Computed properties of Ba3Tl2O6 (I4/mmm)

This crystal was built from Ba3In2O6 (I4/mmm) by replacing In by Tl.

How was it computed?
Our DFT code relaxed the cell in r2SCAN, with our DFT code's soft PAW datasets, plane waves to 500 eV, Gaussian smearing of 0.1 eV. A copy was also relaxed with PBEsol (our DFT code) and the machine-learned potential MACE-MPA-0.

Computing times, on virtual CPUs of a shared AMD EPYC server
Method | k-points | One run
r2SCAN (our DFT code) | 8×8×8 | 76 s on 1 CPU
r2SCAN (VASP) | 8×8×8 | not given
PBEsol (our DFT code) | 8×8×8 | 60 s on 1 CPU
rSCAN (VASP) | 8×8×8 | not given
MS1 (VASP) | 8×8×8 | not given
HSE06 (our DFT code) | 8×8×8 | 46 s on 16 CPUs
MACE-MPA-0 | n/a | under 1 s on 1 CPU
One run is the wall time to compute the 11-atom cell from scratch, at fixed geometry with those k-points, plus any analysis of its bands, orbitals and charges, which differs between methods.

A machine-learned potential finds that this structure, once disturbed, distorts and gains at least 6 meV per atom. The density of states is a broadened average over interpolated bands, and can be 20% or more from the value at the Fermi level itself.

Where are the atoms?
The crystal is tetragonal, I4/mmm (No. 139), with a = 4.343 Å, c = 21.514 Å. Its sites are O 4e (0, 0, 0.2982), 8g (0, 1/2, 0.0828); Tl 4e (0, 0, 0.3989); Ba 2a (0, 0, 0), 4e (0, 0, 0.1820).

What does the calculation predict?
Property | r2SCAN | PBEsol | MACE-MPA-0
Formation energy (eV/atom) | −1.943 | −1.815 | −1.870
Volume per atom (Å³) | 18.44 | 18.09 | 19.18
Density of states within 0.4 eV of E_F (states/eV per atom) | 0.06 | 0.08 | n/a
Highest phonon at Γ (cm⁻¹) | n/a | 515 | 459

It has no band gap in r2SCAN, and the states at the Fermi level are mainly O p.

What is known of its stability?
At 0 K, PBEsol finds it unstable, with imaginary vibration at the zone centre (down to 49i cm⁻¹).